Crystal record: BaMnAs (P4/nmm)

BaMnAs was modelled from BaMnP (P4/nmm) by replacing P by As.

Method
The geometry is from PBEsol (420 eV cutoff) under symmetry constraints. Values from the hybrid HSE06, the machine-learned potential SevenNet-0 and r2SCAN follow a separate relaxation.

Computing times, on virtual CPUs of a shared AMD EPYC server
Method | k-points | One run
PBEsol | 10×10×4 | 88 s on 1 CPU
r2SCAN | 10×10×4 | 91 s on 1 CPU
HSE06 | 8×8×3 | 46 s on 8 CPUs
HSEsol | 8×8×3 | 54 s on 8 CPUs
SevenNet-0 | n/a | under 1 s on 1 CPU
PBEsol+DMFT (w2dynamics) | 10×10×4 | not given
One run is the wall time to compute the 6-atom cell from scratch, at fixed geometry with those k-points, plus any analysis of its bands, orbitals and charges, which differs between methods. DMFT's k-points and times are for primitive cells, which can have fewer atoms, and one run covers its bands and all the iterations of its loop.

The formation energy's elemental references include antiferromagnetic fcc Mn. HSE06 tends to make a metal's bands too wide and its moments too large, so a GGA is often nearer to measurement. The density of states is a broadened average over interpolated bands, and can be 20% or more from the value at the Fermi level itself. Bulk BaMnAs was computed with parallel spins. At its relaxed geometry under PBEsol, the lower of two antiparallel starts ends within 15 meV per magnetic atom, so the true order is left open.

Structure
The crystal is tetragonal (P4/nmm). Its primitive cell in fractional coordinates:
a, b, c = 3.891, 3.891, 10.25 Å; α, β, γ = 90°, 90°, 90°
As 0.5 0 0.8625
As 0 0.5 0.1375
Mn 0 0 0
Mn 0.5 0.5 0
Ba 0.5 0 0.2942
Ba 0 0.5 0.7058

Properties
Property | Method and value
Formation energy (eV/atom) | PBEsol gives −0.574, SevenNet-0 gives −0.568
Spin moment per atom (μB) | PBEsol gives 0.61, HSE06 gives 1.34, r2SCAN gives 1.32
Volume per atom (Å³) | PBEsol gives 25.86, SevenNet-0 gives 31.20
Bulk modulus (GPa) | PBEsol gives 31
Density of states at E_F (states/eV per atom) | PBEsol gives 0.64, HSE06 gives 0.20, r2SCAN gives 0.28
Shear modulus (GPa) | PBEsol gives 16
Highest phonon at Γ (cm⁻¹) | PBEsol gives 297, SevenNet-0 gives 156

It has no band gap in PBEsol. It has none in HSE06 or HSEsol either. Dynamical mean-field theory (PBEsol+DMFT in w2dynamics; U = 6 eV and J = 0.76 eV on Mn d; a static U of 2 eV on As p) describes the paramagnet at 600 K. Such results depend on U and J, and some true Mott insulators stay metals. The paramagnet is a bad metal, in which d electrons of Mn scatter too strongly to form quasiparticles, so it has no mass enhancement. It has unscreened d moments of up to 2.5 μB.

Stability
At 0 K, PBEsol finds no imaginary vibration at the zone centre, though SevenNet-0 finds almost no stiffness against one strain.